Relaxed structures: BaPdNiGa

In BaPdNiGa, one Pd atom in 8 was replaced by Zn or In. All runs used one cell of 32 atoms, in which the atoms and the lattice relaxed.

BaPdNiGa (R3m), relaxed in optPBE-vdW (VASP):
{"group": "R3m", "cell": {"a": 4.357, "c": 16.693}, "sites": [["Ba", "3a", 0, 0, 0.0008], ["Ga", "3a", 0, 0, 0.495], ["Ni", "3a", 0, 0, 0.8102], ["Pd", "3a", 0, 0, 0.1951]]}

BaPdNiGa (R3m), relaxed in r2SCAN+SOC (our DFT code):
{"group": "R3m", "cell": {"a": 4.312, "c": 16.675}, "sites": [["Ba", "3a", 0, 0, 0.0003], ["Ga", "3a", 0, 0, 0.4959], ["Ni", "3a", 0, 0, 0.8133], ["Pd", "3a", 0, 0, 0.1917]]}

BaPdNiGa (R3m), relaxed in HSE06 (our DFT code):
{"group": "R3m", "cell": {"a": 4.336, "c": 16.543}, "sites": [["Ba", "3a", 0, 0, 0], ["Ga", "3a", 0, 0, 0.5034], ["Ni", "3a", 0, 0, 0.1878], ["Pd", "3a", 0, 0, 0.8076]]}

Zn substituting for Pd in BaPdNiGa (R3m), 1 in 8, relaxed in r2SCAN (our DFT code):
{"group": "R3m", "cell": {"a": 8.633, "c": 33.397}, "sites": [["Ba", "3a", 0, 0, 0.499], ["Ba", "3a", 0, 0, 0.9975], ["Ba", "9b", 0.0041, 0.5021, 0.5015], ["Ba", "9b", 0.1669, 0.3338, 0.3336], ["Ga", "3a", 0, 0, 0.248], ["Ga", "3a", 0, 0, 0.7512], ["Ga", "9b", 0.0002, 0.5001, 0.2479], ["Ga", "9b", 0.1676, 0.3353, 0.0796], ["Ni", "3a", 0, 0, 0.4047], ["Ni", "3a", 0, 0, 0.9055], ["Ni", "9b", 0.1668, 0.3336, 0.2401], ["Ni", "9b", 0.1717, 0.3433, 0.7424], ["Pd", "3a", 0, 0, 0.5957], ["Pd", "9b", 0.1667, 0.3334, 0.9296], ["Pd", "9b", 0.1668, 0.3336, 0.4288], ["Zn", "3a", 0, 0, 0.0932]]}

Zn substituting for Pd in BaPdNiGa (R3m), 1 in 8, relaxed in PBEsol (our DFT code):
{"group": "R3m", "cell": {"a": 8.576, "c": 32.747}, "sites": [["Ba", "3a", 0, 0, 0.0012], ["Ba", "3a", 0, 0, 0.5021], ["Ba", "9b", 0.0008, 0.5004, 0.4999], ["Ba", "9b", 0.1688, 0.3375, 0.332], ["Ga", "3a", 0, 0, 0.252], ["Ga", "3a", 0, 0, 0.7488], ["Ga", "9b", 0.0027, 0.5013, 0.7538], ["Ga", "9b", 0.1667, 0.3334, 0.5854], ["Ni", "3a", 0, 0, 0.096], ["Ni", "3a", 0, 0, 0.5948], ["Ni", "9b", 0, 0.5, 0.5937], ["Ni", "9b", 0.0098, 0.5049, 0.0914], ["Pd", "3a", 0, 0, 0.904], ["Pd", "9b", 0.0001, 0.5001, 0.4041], ["Pd", "9b", 0.1667, 0.3333, 0.2366], ["Zn", "3a", 0, 0, 0.4058]]}

Zn substituting for Pd in BaPdNiGa (R3m), 1 in 8, relaxed in optPBE-vdW (VASP):
{"group": "R3m", "cell": {"a": 8.722, "c": 33.442}, "sites": [["Ba", "3a", 0, 0, 0.4994], ["Ba", "3a", 0, 0, 0.9987], ["Ba", "9b", 0.0046, 0.5023, 0.5018], ["Ba", "9b", 0.1671, 0.3342, 0.3337], ["Ga", "3a", 0, 0, 0.2473], ["Ga", "3a", 0, 0, 0.7503], ["Ga", "9b", 0.0001, 0.5001, 0.2476], ["Ga", "9b", 0.1686, 0.3373, 0.0787], ["Ni", "3a", 0, 0, 0.403], ["Ni", "3a", 0, 0, 0.9043], ["Ni", "9b", 0.1667, 0.3335, 0.2384], ["Ni", "9b", 0.172, 0.344, 0.7406], ["Pd", "3a", 0, 0, 0.5976], ["Pd", "9b", 0.1668, 0.3336, 0.9314], ["Pd", "9b", 0.1669, 0.3338, 0.4305], ["Zn", "3a", 0, 0, 0.0965]]}

Zn substituting for Pd in BaPdNiGa (R3m), 1 in 8, relaxed in HSE06 (our DFT code):
{"group": "R3m", "cell": {"a": 8.697, "c": 33.075}, "sites": [["Ba", "3a", 0, 0, 0.003], ["Ba", "3a", 0, 0, 0.5019], ["Ba", "9b", 0.0002, 0.5001, 0.0001], ["Ba", "9b", 0.1688, 0.3377, 0.8319], ["Ga", "3a", 0, 0, 0.248], ["Ga", "3a", 0, 0, 0.7516], ["Ga", "9b", 0.005, 0.5025, 0.2532], ["Ga", "9b", 0.1669, 0.3338, 0.085], ["Ni", "3a", 0, 0, 0.0948], ["Ni", "3a", 0, 0, 0.5966], ["Ni", "9b", 0.0001, 0.5, 0.0937], ["Ni", "9b", 0.0121, 0.506, 0.5908], ["Pd", "3a", 0, 0, 0.4045], ["Pd", "9b", 0, 0.5, 0.4035], ["Pd", "9b", 0.0011, 0.5006, 0.9046], ["Zn", "3a", 0, 0, 0.9066]]}

In substituting for Pd in BaPdNiGa (R3m), 1 in 8, relaxed in r2SCAN (our DFT code):
{"group": "R3m", "cell": {"a": 8.674, "c": 33.578}, "sites": [["Ba", "3a", 0, 0, 0.0018], ["Ba", "3a", 0, 0, 0.5019], ["Ba", "9b", 0.0022, 0.5011, 0.0003], ["Ba", "9b", 0.1725, 0.3449, 0.8303], ["Ga", "3a", 0, 0, 0.2497], ["Ga", "3a", 0, 0, 0.7516], ["Ga", "9b", 0, 0.5, 0.7514], ["Ga", "9b", 0.0111, 0.5055, 0.2563], ["In", "3a", 0, 0, 0.8984], ["Ni", "3a", 0, 0, 0.0931], ["Ni", "3a", 0, 0, 0.5964], ["Ni", "9b", 0.0002, 0.5001, 0.0924], ["Ni", "9b", 0.005, 0.5025, 0.5924], ["Pd", "3a", 0, 0, 0.4058], ["Pd", "9b", 0.0006, 0.5003, 0.4037], ["Pd", "9b", 0.0018, 0.5009, 0.9053]]}

In substituting for Pd in BaPdNiGa (R3m), 1 in 8, relaxed in PBEsol (our DFT code):
{"group": "R3m", "cell": {"a": 8.614, "c": 32.925}, "sites": [["Ba", "3a", 0, 0, 0.4979], ["Ba", "3a", 0, 0, 0.9985], ["Ba", "9b", 0.0133, 0.5066, 0.5029], ["Ba", "9b", 0.1679, 0.3358, 0.3329], ["Ga", "3a", 0, 0, 0.2479], ["Ga", "3a", 0, 0, 0.7504], ["Ga", "9b", 0.1668, 0.3335, 0.582], ["Ga", "9b", 0.1722, 0.3443, 0.0769], ["In", "3a", 0, 0, 0.1027], ["Ni", "3a", 0, 0, 0.403], ["Ni", "3a", 0, 0, 0.9067], ["Ni", "9b", 0.1667, 0.3334, 0.2404], ["Ni", "9b", 0.1694, 0.3389, 0.7406], ["Pd", "3a", 0, 0, 0.5946], ["Pd", "9b", 0.167, 0.3341, 0.9302], ["Pd", "9b", 0.1674, 0.3349, 0.4285]]}

In substituting for Pd in BaPdNiGa (R3m), 1 in 8, relaxed in optPBE-vdW (VASP):
{"group": "R3m", "cell": {"a": 8.759, "c": 33.637}, "sites": [["Ba", "3a", 0, 0, 0.0011], ["Ba", "3a", 0, 0, 0.5013], ["Ba", "9b", 0.0028, 0.5014, 0.0002], ["Ba", "9b", 0.1731, 0.3462, 0.8299], ["Ga", "3a", 0, 0, 0.2501], ["Ga", "3a", 0, 0, 0.7525], ["Ga", "9b", 0, 0.5, 0.7517], ["Ga", "9b", 0.012, 0.506, 0.2574], ["In", "3a", 0, 0, 0.8963], ["Ni", "3a", 0, 0, 0.0944], ["Ni", "3a", 0, 0, 0.5978], ["Ni", "9b", 0.0002, 0.5001, 0.0944], ["Ni", "9b", 0.0064, 0.5032, 0.5938], ["Pd", "3a", 0, 0, 0.4036], ["Pd", "9b", 0.001, 0.5005, 0.4017], ["Pd", "9b", 0.0016, 0.5008, 0.9035]]}

In substituting for Pd in BaPdNiGa (R3m), 1 in 8, relaxed in r2SCAN+SOC (our DFT code):
{"group": "R3m", "cell": {"a": 8.673, "c": 33.571}, "sites": [["Ba", "3a", 0, 0, 0.4981], ["Ba", "3a", 0, 0, 0.9982], ["Ba", "9b", 0.0116, 0.5058, 0.5029], ["Ba", "9b", 0.1677, 0.3355, 0.333], ["Ga", "3a", 0, 0, 0.2484], ["Ga", "3a", 0, 0, 0.7503], ["Ga", "9b", 0.1667, 0.3334, 0.5819], ["Ga", "9b", 0.1722, 0.3444, 0.0771], ["In", "3a", 0, 0, 0.1016], ["Ni", "3a", 0, 0, 0.4036], ["Ni", "3a", 0, 0, 0.9069], ["Ni", "9b", 0.1668, 0.3335, 0.2409], ["Ni", "9b", 0.1692, 0.3383, 0.741], ["Pd", "3a", 0, 0, 0.5942], ["Pd", "9b", 0.167, 0.3339, 0.9296], ["Pd", "9b", 0.1675, 0.3351, 0.428]]}

In substituting for Pd in BaPdNiGa (R3m), 1 in 8, relaxed in HSE06 (our DFT code):
{"group": "R3m", "cell": {"a": 8.737, "c": 33.233}, "sites": [["Ba", "3a", 0, 0, 0.4977], ["Ba", "3a", 0, 0, 0.997], ["Ba", "9b", 0.0108, 0.5054, 0.5025], ["Ba", "9b", 0.1675, 0.3351, 0.333], ["Ga", "3a", 0, 0, 0.2488], ["Ga", "3a", 0, 0, 0.7507], ["Ga", "9b", 0.0004, 0.5002, 0.2489], ["Ga", "9b", 0.1736, 0.3473, 0.0783], ["In", "3a", 0, 0, 0.1005], ["Ni", "3a", 0, 0, 0.4032], ["Ni", "3a", 0, 0, 0.906], ["Ni", "9b", 0.1668, 0.3335, 0.2406], ["Ni", "9b", 0.1702, 0.3404, 0.7408], ["Pd", "3a", 0, 0, 0.5947], ["Pd", "9b", 0.1669, 0.3337, 0.9297], ["Pd", "9b", 0.1681, 0.3361, 0.4282]]}
